TiW2Al5 (P4/mmm)

The starting structure is that of W2CuAl5 (P4/mmm), with Cu replaced by Ti.

Method
VASP relaxed the cell in r2SCAN, with PBE PAW potentials (Al, Ti_sv, W_sv), a 450 eV cutoff, Gaussian smearing of 0.1 eV. That geometry also served for the hybrid HSE06 (VASP). A copy was also relaxed with PBEsol (VASP) and the machine-learned potential MACE-MPA-0.

Computing times, on virtual CPUs of a shared Intel Xeon server
Method | k-points | One run
r2SCAN (VASP) | 10×10×5 | not given
r2SCAN (GPAW) | 10×10×5 | 2.7 min on 8 CPUs
PBEsol (VASP) | 10×10×5 | not given
LAK (VASP) | 10×10×5 | not given
HSE06 (VASP) | 8×8×4 | not given
HSE12s (VASP) | 8×8×4 | not given
MACE-MPA-0 | n/a | under 1 s on 1 CPU
PBEsol+DMFT (w2dynamics) | 10×10×4 | not given
One run is the wall time to compute the 8-atom cell from scratch, at fixed geometry with those k-points, plus any analysis of its bands, orbitals and charges, which differs between methods. HSE06 (VASP) takes its exact exchange from every second k-point along each axis. DMFT's k-points and times are for primitive cells, which can have fewer atoms, and one run covers its bands and all the iterations of its loop.

HSE06 tends to make a metal's bands too wide and its moments too large, so a GGA is often nearer to measurement. The density of states is a broadened average over interpolated bands, and can be 20% or more from the value at the Fermi level itself. The k-mesh alone can make changes of about 3% in the density of states, so its trend here is hardly resolved.

Structure
Tetragonal, P4/mmm (No. 123), with a = 3.869 Å, c = 8.097 Å
Al 4i (0, 1/2, 0.250), 1c (1/2, 1/2, 0)
Ti 1b (0, 0, 1/2)
W 1a (0, 0, 0), 1d (1/2, 1/2, 1/2)

Properties
Method | Formation energy (eV/atom) | Volume per atom (Å³) | Bulk modulus (GPa) | Density of states at E_F (states/eV per atom)
r2SCAN | −0.203 | 15.15 | n/a | 0.54
HSE06 | n/a | n/a | n/a | 0.32
PBEsol | −0.163 | 15.05 | n/a | 0.61
MACE-MPA-0 | −0.208 | 14.92 | 164 | n/a

It has no band gap in r2SCAN, and the states at the Fermi level are mainly W d and Ti d. It has none in HSE06 or HSE12s either. The force field EAM disagrees on the volume per atom, giving 17.04 Å³. Dynamical mean-field theory (PBEsol+DMFT in w2dynamics; U = 3.7 eV and J = 0.57 eV on Ti d) describes the paramagnet at 600 K. Such results depend on U and J. The paramagnet is a Fermi liquid. It has a mass enhancement of 1.1 and no large unscreened d moment.

Stability
At 0 K, MACE-MPA-0 finds a vibration that is very soft or unstable.